Trigonal W2MoAlN4 from first principles

W2MoAlN4 was modelled from W2MoCrN4 (P-3m1; itself made from MoN by substitution) by replacing Cr by Al.

PBE: plane-wave DFT (VASP), gave the structure
PET-OMat-S: machine-learned potential, relaxed for itself
r2SCAN: meta-GGA DFT (VASP), relaxed for itself

Computing times, on virtual CPUs of a shared server
Method | k-points | One run
PBE (VASP) | 15×15×3 | 84 s on 1 CPU
r2SCAN (VASP) | 15×15×3 | 4.6 min on 1 CPU
PET-OMat-S | n/a | under 1 s on 1 CPU
One run is the wall time to compute the 8-atom cell from scratch, at fixed geometry with those k-points, plus any analysis of its bands, orbitals and charges, which differs between methods.

The density of states is a broadened average over interpolated bands, and can be 20% or more from the value at the Fermi level itself.

data_W2MoAlN4
_symmetry_space_group_name_H-M 'P-3m1'
_symmetry_Int_Tables_number 164
_cell_length_a 2.864
_cell_length_b 2.864
_cell_length_c 11.139
_cell_angle_alpha 90
_cell_angle_beta 90
_cell_angle_gamma 120
loop_
_atom_site_label
_atom_site_fract_x
_atom_site_fract_y
_atom_site_fract_z
N1 0.6667 0.3333 0.3657
N2 0.6667 0.3333 0.107
Al1 0 0 0
Mo1 0 0 0.5
W1 0 0 0.2429

Formation energy (eV/atom): PBE gives −0.428, PET-OMat-S gives −0.527, r2SCAN gives −0.575
Volume per atom (Å³): PBE gives 9.89, PET-OMat-S gives 9.91, r2SCAN gives 9.69
Bulk modulus (GPa): PET-OMat-S gives 316
Density of states at E_F (states/eV per atom): PBE gives 0.37, r2SCAN gives 0.36

It has no band gap in PBE, and the states at the Fermi level are mainly W d and Mo d.

At 0 K, PET-OMat-S finds no imaginary vibration in a supercell of 32 atoms.